Relaxed structures: Al3BN4

One point defect at a time was put into Al3BN4: B vacancy; Al interstitial; Cu interstitial. The perfect cell has 32 atoms. Its lattice was held, and the atoms relaxed.

Al3BN4 (Cmc21), relaxed in r2SCAN:
{"group": "Cmc2_1", "cell": {"a": 5.988, "b": 10.348, "c": 4.734}, "sites": [["Al", "4a", 0, 0.0832, 0.5005], ["Al", "8b", 0.2433, 0.3364, 0.4966], ["B", "4a", 0, 0.4212, 0.9991], ["N", "4a", 0, 0.0845, 0.8901], ["N", "4a", 0, 0.4338, 0.3459], ["N", "8b", 0.2238, 0.3408, 0.8956]]}

A neutral B vacancy in Al3BN4 (Cmc21), 32-atom cell, spin-polarized, relaxed in r2SCAN:
31
Lattice="5.9879 0 0 -2.994 5.1738 4.734 2.994 -5.1738 4.734" pbc="T T T"
N 2.994 -0.65 0.692
B 2.994 -0.827 2.331
Al 5.988 -0.863 2.36
Al 1.514 1.719 2.367
Al 4.474 1.719 2.367
N 2.994 0.661 2.782
N 1.656 -1.636 2.864
N 4.332 -1.636 2.864
N 0 0.875 2.861
B 5.988 -4.353 4.734
Al 1.512 -1.704 4.73
Al 4.476 -1.704 4.73
Al 0 0.853 4.697
Al 2.994 -4.304 4.751
Al -1.452 3.518 4.763
Al 1.452 3.518 4.763
N 4.656 -3.521 5.206
N 7.319 -3.521 5.206
N 5.988 -0.868 5.258
N 1.447 1.778 5.306
N 4.541 1.778 5.306
N 2.994 4.314 5.267
N 2.994 -1.005 5.618
Al 5.988 -0.853 7.107
Al 1.526 1.685 7.137
Al 4.462 1.685 7.137
B 2.994 -0.869 7.163
N 1.632 -1.654 7.631
N 4.356 -1.654 7.631
N 0 0.861 7.661
N 2.994 0.67 7.816

A neutral B vacancy in Al3BN4 (Cmc21), 32-atom cell, spin-polarized, relaxed in PBE:
31
Lattice="6.0296 0 0 -3.0148 5.208 4.7628 3.0148 -5.208 4.7628" pbc="T T T"
N 3.015 -0.634 0.695
Al 6.03 -0.874 2.377
B 3.015 -0.821 2.35
Al 1.529 1.73 2.381
Al 4.5 1.73 2.381
N 3.015 0.663 2.793
N 1.677 -1.637 2.882
N 4.353 -1.637 2.882
N 0 0.88 2.865
Al 0 0.851 4.713
B 6.03 -4.379 4.763
Al 3.015 -4.337 4.791
Al 1.528 -1.717 4.762
Al 4.502 -1.717 4.762
Al -1.453 3.542 4.795
Al 1.453 3.542 4.795
N 4.698 -3.55 5.232
N 7.361 -3.55 5.232
N 6.03 -0.878 5.29
N 1.438 1.792 5.335
N 4.592 1.792 5.335
N 3.015 4.33 5.3
N 3.015 -1.026 5.664
B 3.015 -0.878 7.204
Al 6.03 -0.858 7.153
Al 1.527 1.702 7.179
Al 4.503 1.702 7.179
N 1.65 -1.662 7.677
N 4.38 -1.662 7.677
N 0 0.863 7.721
N 3.015 0.674 7.86

A neutral Al interstitial in Al3BN4 (Cmc21), 32-atom cell, spin-polarized, relaxed in r2SCAN:
33
Lattice="5.9879 0 0 -2.994 5.1738 4.734 2.994 -5.1738 4.734" pbc="T T T"
N 3.042 -0.599 0.631
B 2.979 -0.674 2.233
Al 1.492 1.748 2.194
Al 4.399 1.719 2.24
Al 6.012 -0.798 2.324
N 1.718 -1.491 2.776
N 4.329 -1.519 2.819
N 2.908 0.804 2.828
N -0.045 0.946 2.793
B 2.253 0.674 4.186
B 6.044 -4.265 4.63
Al 3.027 -4.279 4.738
Al 4.569 -1.759 4.66
Al 1.622 -1.418 4.659
Al 0.072 0.879 4.682
Al -1.393 3.467 4.84
Al 1.494 3.553 4.812
N 4.721 -3.536 5.092
N 7.342 -3.448 5.082
N 1.639 1.772 5.245
N 3.052 4.333 5.241
N 5.977 -0.853 5.311
N 4.622 1.726 5.43
N 3.118 -1.422 5.732
Al 3.275 0.494 5.822
B 3.046 -1.522 7.141
Al 1.508 1.833 7.141
Al 6.038 -0.862 7.155
Al 4.647 1.886 7.296
N 1.667 -1.731 7.704
N 4.413 -1.718 7.723
N 0.09 0.866 7.665
N 3.064 0.986 7.682

A neutral Al interstitial in Al3BN4 (Cmc21), 32-atom cell, spin-polarized, relaxed in PBE:
33
Lattice="6.0296 0 0 -3.0148 5.208 4.7628 3.0148 -5.208 4.7628" pbc="T T T"
N 3.06 -0.589 0.643
Al 1.505 1.761 2.208
Al 6.052 -0.802 2.336
B 2.999 -0.672 2.255
Al 4.424 1.73 2.254
N 1.734 -1.488 2.796
N 4.349 -1.527 2.822
N -0.046 0.954 2.812
N 2.925 0.804 2.869
B 2.282 0.693 4.243
B 6.085 -4.299 4.661
Al 4.6 -1.783 4.674
Al 1.624 -1.423 4.689
Al 0.066 0.893 4.708
Al 3.048 -4.3 4.768
Al 1.496 3.587 4.839
Al -1.401 3.496 4.871
N 4.765 -3.567 5.121
N 7.381 -3.475 5.109
N 6.005 -0.853 5.341
N 1.648 1.788 5.25
N 3.072 4.365 5.268
N 4.657 1.748 5.47
N 3.134 -1.474 5.761
Al 3.346 0.457 5.869
B 3.062 -1.549 7.179
Al 6.078 -0.866 7.2
Al 1.524 1.841 7.161
Al 4.682 1.91 7.347
N 0.094 0.876 7.71
N 3.089 0.991 7.731
N 1.679 -1.74 7.751
N 4.437 -1.721 7.766

A neutral Cu interstitial in Al3BN4 (Cmc21), 32-atom cell, spin-polarized, relaxed in r2SCAN:
33
Lattice="5.9879 0 0 -2.994 5.1738 4.734 2.994 -5.1738 4.734" pbc="T T T"
N 3.048 -0.573 0.751
Al 5.985 -1.015 2.329
Al 1.49 1.655 2.346
B 2.983 -0.825 2.39
Al 4.426 1.672 2.395
N 4.27 -1.654 2.838
N -0.041 0.781 2.799
N 1.698 -1.564 2.961
N 2.949 0.637 3.072
B 2.653 0.485 4.568
Al -0.018 0.785 4.635
Al -1.294 3.709 4.632
Al 4.413 -1.737 4.709
Al 1.354 3.466 4.732
B 6.031 -4.36 4.757
Al 2.977 -4.333 4.776
Al 1.472 -1.725 4.797
N 4.639 -3.54 5.217
N 7.319 -3.523 5.236
N 1.594 1.45 5.155
N 2.992 4.243 5.185
N 5.911 -0.9 5.267
N 2.969 -0.749 5.428
N -0.96 2.065 5.372
Cu 3.23 2.131 5.411
Al 5.936 -0.86 7.112
B 2.986 -0.833 7.106
Al 1.594 1.662 7.16
Al 4.568 1.787 7.21
N 1.631 -1.651 7.521
N 4.291 -1.704 7.586
N 0.046 0.84 7.695
N 3.04 0.593 7.857

A neutral Cu interstitial in Al3BN4 (Cmc21), 32-atom cell, spin-polarized, relaxed in PBE:
33
Lattice="6.0296 0 0 -3.0148 5.208 4.7628 3.0148 -5.208 4.7628" pbc="T T T"
N 3.07 -0.566 0.763
Al 6.026 -1.017 2.346
B 3.003 -0.827 2.399
Al 1.504 1.669 2.363
Al 4.448 1.69 2.417
N 4.295 -1.669 2.844
N -0.044 0.791 2.813
N 1.713 -1.573 2.973
N 2.968 0.625 3.096
B 2.667 0.47 4.598
Al 4.443 -1.755 4.73
Al -0.017 0.792 4.661
Al -1.298 3.749 4.656
Al 2.994 -4.36 4.811
B 6.071 -4.383 4.79
Al 1.48 -1.737 4.824
Al 1.356 3.488 4.767
N 4.68 -3.569 5.247
N 1.617 1.442 5.195
N 3.011 4.27 5.219
N 7.361 -3.547 5.269
N 5.949 -0.906 5.297
N -0.949 2.093 5.407
Cu 3.264 2.148 5.421
N 2.994 -0.758 5.467
B 3.007 -0.838 7.148
Al 5.974 -0.871 7.158
Al 1.602 1.665 7.202
Al 4.601 1.797 7.256
N 1.65 -1.652 7.562
N 4.311 -1.71 7.635
N 0.044 0.843 7.746
N 3.061 0.595 7.905
